Relaxed structures: TaS2

In TaS2, every S atom was replaced by O, Se or Te. Each began in the structure of TaS2, and the atoms and the lattice relaxed within its symmetry.

TaS2 (R3m), relaxed in r2SCAN+rVV10 (VASP):
{"group": "R3m", "cell": {"a": 3.326, "c": 18.402}, "sites": [["S", "3a", 0, 0, 0.4157], ["S", "3a", 0, 0, 0.5846], ["Ta", "3a", 0, 0, 0.1667]]}

TaO2 (R3m), relaxed in PBE+D3(BJ) (VASP):
{"group": "R3m", "cell": {"a": 2.969, "c": 14.66}, "sites": [["O", "3a", 0, 0, 0.4193], ["O", "3a", 0, 0, 0.5805], ["Ta", "3a", 0, 0, 0.8332]]}

TaSe2 (R3m), relaxed in PBE+D3(BJ) (VASP):
{"group": "R3m", "cell": {"a": 3.425, "c": 18.818}, "sites": [["Se", "3a", 0, 0, 0.4108], ["Se", "3a", 0, 0, 0.5896], ["Ta", "3a", 0, 0, 0.1667]]}

TaTe2 (R3m), relaxed in PBE+D3(BJ) (VASP):
{"group": "R3m", "cell": {"a": 3.636, "c": 20.108}, "sites": [["Ta", "3a", 0, 0, 0.8333], ["Te", "3a", 0, 0, 0.4086], ["Te", "3a", 0, 0, 0.5911]]}

TaTe2 (R3m), relaxed in LDA (GPAW):
{"group": "R3m", "cell": {"a": 3.599, "c": 19.949}, "sites": [["Ta", "3a", 0, 0, 0.8333], ["Te", "3a", 0, 0, 0.4092], ["Te", "3a", 0, 0, 0.5905]]}

TaTe2 (R3m), relaxed in r2SCAN+rVV10 (VASP):
{"group": "R3m", "cell": {"a": 3.693, "c": 20.939}, "sites": [["Ta", "3a", 0, 0, 0.8333], ["Te", "3a", 0, 0, 0.4133], ["Te", "3a", 0, 0, 0.5864]]}

TaSe2 (R3m), held on the lattice of TaS2, relaxed in PBE+D3(BJ) (VASP):
{"group": "R3m", "cell": {"a": 3.3, "c": 17.869}, "sites": [["Se", "3a", 0, 0, 0.4045], ["Se", "3a", 0, 0, 0.5952], ["Ta", "3a", 0, 0, 0.8334]]}
